Relaxed structures: Si2CGe

One point defect at a time was put into Si2CGe: C-on-Si antisite (next to 2 Ge and 2 Si); Ge vacancy. The perfect cell has 32 atoms. Its lattice was held, and the atoms relaxed.

Si2CGe (Pmm2), relaxed in PBE (VASP):
{"group": "Pmm2", "cell": {"a": 3.45, "b": 3.584, "c": 5.113}, "sites": [["C", "1a", 0, 0, 0.5121], ["Ge", "1b", 0, 0.5, 0.2942], ["Si", "1c", 0.5, 0, 0.7065], ["Si", "1d", 0.5, 0.5, 0.9872]]}

A neutral C-on-Si antisite (next to 2 Ge and 2 Si) in Si2CGe (Pmm2), 32-atom cell, relaxed in PBE (VASP):
{"group": "Fmm2", "cell": {"a": 13.8, "b": 14.338, "c": 10.226}, "sites": [["C", "4a", 0, 0, 0.262], ["C", "16e", 0.1217, 0.1242, 0.0011], ["C", "16e", 0.1234, 0.1205, 0.4857], ["Ge", "8d", 0.1129, 0, 0.1259], ["Ge", "8d", 0.1255, 0, 0.5997], ["Ge", "16e", 0.1232, 0.2465, 0.5995], ["Si", "4a", 0, 0, 0.7558], ["Si", "8b", 0.25, 0.25, 0.2563], ["Si", "8c", 0, 0.1104, 0.3762], ["Si", "8c", 0, 0.1255, 0.9], ["Si", "8c", 0, 0.2484, 0.2569], ["Si", "8d", 0.2488, 0, 0.7561], ["Si", "16e", 0.2473, 0.1234, 0.8987]]}

A neutral Ge vacancy in Si2CGe (Pmm2), 32-atom cell, relaxed in PBE (VASP):
{"group": "Fmm2", "cell": {"a": 13.8, "b": 14.338, "c": 10.226}, "sites": [["C", "8c", 0, 0.1211, 0.8739], ["C", "8c", 0, 0.1472, 0.3547], ["C", "16e", 0.2493, 0.1223, 0.3685], ["Ge", "4a", 0, 0, 0.9847], ["Ge", "8b", 0.25, 0.25, 0.4722], ["Ge", "8c", 0, 0.2458, 0.9746], ["Ge", "8d", 0.2336, 0, 0.4836], ["Si", "8d", 0.0893, 0, 0.6225], ["Si", "8d", 0.1318, 0, 0.1345], ["Si", "16e", 0.1227, 0.1261, 0.2751], ["Si", "16e", 0.1232, 0.1195, 0.7729], ["Si", "16e", 0.1267, 0.2484, 0.6348]]}
